Crystal record: Ba2Ge2Se3Te3 (Cm)

This crystal was modelled from Pb2Si2Se3Te3 (Cm; itself made from Sb2Te3 by substitution) by replacing Si by Ge, then replacing Pb by Ba.

How was it computed?
We optimised the atoms and lattice with plane-wave LDA in our DFT code, keeping the symmetry. For comparison we relaxed it with the machine-learned potential PET-OMat-S.

Computing times, on virtual CPUs of a shared Intel Xeon (Granite Rapids) server
Method | k-points | One run
LDA (our DFT code) | 7×4×7 | 3.5 min on 1 CPU
SCAN (VASP) | 7×4×7 | not given
PET-OMat-S | n/a | under 1 s on 1 CPU
One run is the wall time to compute the 10-atom cell from scratch, at fixed geometry with those k-points, plus any analysis of its bands, orbitals and charges, which differs between methods.

An atom moved by 0.9 Å as the cell relaxed, so its bonds may not be those that it was built with. The cell's proportions changed by 61% as it relaxed. A machine-learned potential finds that this structure, once disturbed, distorts and gains at least 14 meV per atom. The density of states is a broadened average over interpolated bands, and can be 20% or more from the value at the Fermi level itself.

Where are the atoms?
{"space_group": "Cm (No. 8)", "abc_angstrom": [15.84, 4.169, 8.782], "angles": [90, 92.37, 90], "sites": [["Ge", "2a", 0.5861, 0, 0.8755], ["Ge", "2a", 0.8843, 0, 0.6243], ["Se", "2a", 0.7906, 0, 0.3981], ["Se", "2a", 0.0067, 0, 0.0137], ["Se", "2a", 0.325, 0, 0.7876], ["Te", "2a", 0.7203, 0, 0.0725], ["Te", "2a", 0.1702, 0, 0.701], ["Te", "2a", 0.5, 0, 0.5423], ["Ba", "2a", 0.1352, 0, 0.3217], ["Ba", "2a", 0.3815, 0, 0.1633]]}

What is known of its stability?
At 0 K, PET-OMat-S finds it unstable, with imaginary vibration at the zone centre (down to 47i cm⁻¹).

What does the calculation predict?
Method | Formation energy (eV/atom) | Volume per atom (Å³) | Density of states at E_F (states/eV per atom)
LDA | −0.748 | 28.97 | 0.36
PET-OMat-S | −0.736 | 35.16 | n/a

It has no band gap in LDA, and the states at the Fermi level are mainly Te p and Se p.